Relaxed structures: BaCu4As2

One point defect at a time was put into BaCu4As2: Cu vacancy (13-fold site); As vacancy; Ba vacancy. The perfect cell has 28 atoms. Its lattice was held, and the atoms relaxed.

BaCu4As2 (R-3m), relaxed in PBEsol (GPAW):
{"group": "R-3m", "cell": {"a": 4.165, "c": 24.5}, "sites": [["As", "6c", 0, 0, 0.2434], ["Ba", "3a", 0, 0, 0], ["Cu", "6c", 0, 0, 0.144], ["Cu", "6c", 0, 0, 0.444]]}

A neutral Cu vacancy (13-fold site) in BaCu4As2 (R-3m), 28-atom cell, relaxed in PBEsol (GPAW):
{"group": "R3m", "cell": {"a": 8.329, "c": 24.5}, "sites": [["As", "3a", 0, 0, 0.2378], ["As", "3a", 0, 0, 0.7604], ["As", "9b", 0.0013, 0.5006, 0.2432], ["As", "9b", 0.1674, 0.3348, 0.09], ["Ba", "3a", 0, 0, 0.0014], ["Ba", "9b", 0.1668, 0.3335, 0.3333], ["Cu", "3a", 0, 0, 0.4387], ["Cu", "3a", 0, 0, 0.5503], ["Cu", "3a", 0, 0, 0.8586], ["Cu", "9b", 0.0004, 0.5002, 0.1434], ["Cu", "9b", 0.0027, 0.5014, 0.5572], ["Cu", "9b", 0.0134, 0.5067, 0.8551], ["Cu", "9b", 0.1726, 0.3452, 0.7806]]}

A neutral As vacancy in BaCu4As2 (R-3m), 28-atom cell, relaxed in PBEsol (GPAW):
{"group": "R3m", "cell": {"a": 8.329, "c": 24.5}, "sites": [["As", "3a", 0, 0, 0.757], ["As", "9b", 0.0002, 0.5001, 0.2403], ["As", "9b", 0.1686, 0.3372, 0.087], ["Ba", "3a", 0, 0, 0.999], ["Ba", "9b", 0.0015, 0.5007, 0.9971], ["Cu", "3a", 0, 0, 0.1959], ["Cu", "3a", 0, 0, 0.4414], ["Cu", "3a", 0, 0, 0.5548], ["Cu", "3a", 0, 0, 0.8549], ["Cu", "9b", 0.0003, 0.5002, 0.5533], ["Cu", "9b", 0.1697, 0.3394, 0.1863], ["Cu", "9b", 0.1713, 0.3426, 0.4723], ["Cu", "9b", 0.1807, 0.3614, 0.7818]]}

A neutral Ba vacancy in BaCu4As2 (R-3m), 28-atom cell, relaxed in PBEsol (GPAW):
{"group": "R-3m", "cell": {"a": 8.329, "c": 24.5}, "sites": [["As", "6c", 0, 0, 0.243], ["As", "18h", 0.0059, 0.503, 0.7568], ["Ba", "9e", 0, 0.5, 0], ["Cu", "6c", 0, 0, 0.1415], ["Cu", "6c", 0, 0, 0.4449], ["Cu", "18h", 0.0019, 0.5009, 0.445], ["Cu", "18h", 0.0026, 0.5013, 0.1438]]}
